Relaxed structures: Ni3Sn

In Ni3Sn, a fraction x of the Ni atoms was replaced by Cu. Every composition used one cell of 8 atoms with 6 of these sites, and the atoms and the lattice relaxed.

Ni3Sn (Pm-3m), relaxed in vdW-DF2 (VASP):
{"group": "Pm-3m", "cell": {"a": 3.843}, "sites": [["Ni", "3c", 0, 0.5, 0.5], ["Sn", "1a", 0, 0, 0]]}

CuNi2Sn (P4/mmm), relaxed in vdW-DF2 (VASP):
{"group": "P4/mmm", "cell": {"a": 3.963, "c": 3.754}, "sites": [["Cu", "1c", 0.5, 0.5, 0], ["Ni", "2e", 0, 0.5, 0.5], ["Sn", "1a", 0, 0, 0]]}

Cu3Ni3Sn2 (Fmmm), relaxed in PBEsol (our DFT code):
{"group": "Fmmm", "cell": {"a": 7.287, "b": 7.466, "c": 7.667}, "sites": [["Cu", "4b", 0, 0, 0.5], ["Cu", "8e", 0.25, 0.25, 0], ["Ni", "4a", 0, 0, 0], ["Ni", "8c", 0, 0.25, 0.25], ["Sn", "8d", 0.25, 0, 0.25]]}

Cu3Ni3Sn2 (Fmmm), relaxed in vdW-DF2 (VASP):
{"group": "Fmmm", "cell": {"a": 7.582, "b": 7.844, "c": 8.119}, "sites": [["Cu", "4b", 0, 0, 0.5], ["Cu", "8e", 0.25, 0.25, 0], ["Ni", "4a", 0, 0, 0], ["Ni", "8c", 0, 0.25, 0.25], ["Sn", "8d", 0.25, 0, 0.25]]}

Cu3Ni3Sn2 (Fmmm), relaxed in HSE06 (our DFT code):
{"group": "Fmmm", "cell": {"a": 7.331, "b": 7.474, "c": 7.797}, "sites": [["Cu", "4b", 0, 0, 0.5], ["Cu", "8e", 0.25, 0.25, 0], ["Ni", "4a", 0, 0, 0], ["Ni", "8c", 0, 0.25, 0.25], ["Sn", "8d", 0.25, 0, 0.25]]}

Cu3Ni3Sn2 (Fmmm), relaxed in LDA (SIESTA):
{"group": "Fmmm", "cell": {"a": 7.202, "b": 7.404, "c": 7.581}, "sites": [["Cu", "4b", 0, 0, 0.5], ["Cu", "8e", 0.25, 0.25, 0], ["Ni", "4a", 0, 0, 0], ["Ni", "8c", 0, 0.25, 0.25], ["Sn", "8d", 0.25, 0, 0.25]]}

Cu5NiSn2 (I4/mmm), relaxed in PBEsol (our DFT code):
{"group": "I4/mmm", "cell": {"a": 5.302, "c": 7.695}, "sites": [["Cu", "2a", 0, 0, 0], ["Cu", "8f", 0.25, 0.25, 0.25], ["Ni", "2b", 0, 0, 0.5], ["Sn", "4c", 0, 0.5, 0]]}

Cu5NiSn2 (I4/mmm), relaxed in vdW-DF2 (VASP):
{"group": "I4/mmm", "cell": {"a": 5.588, "c": 8.151}, "sites": [["Cu", "2a", 0, 0, 0], ["Cu", "8f", 0.25, 0.25, 0.25], ["Ni", "2b", 0, 0, 0.5], ["Sn", "4c", 0, 0.5, 0]]}

Cu5NiSn2 (I4/mmm), relaxed in HSE06 (our DFT code):
{"group": "I4/mmm", "cell": {"a": 5.34, "c": 7.872}, "sites": [["Cu", "2a", 0, 0, 0], ["Cu", "8f", 0.25, 0.25, 0.25], ["Ni", "2b", 0, 0, 0.5], ["Sn", "4c", 0, 0.5, 0]]}

Cu3Sn (Pm-3m), relaxed in vdW-DF2 (VASP):
{"group": "Pm-3m", "cell": {"a": 4.037}, "sites": [["Cu", "3c", 0, 0.5, 0.5], ["Sn", "1a", 0, 0, 0]]}
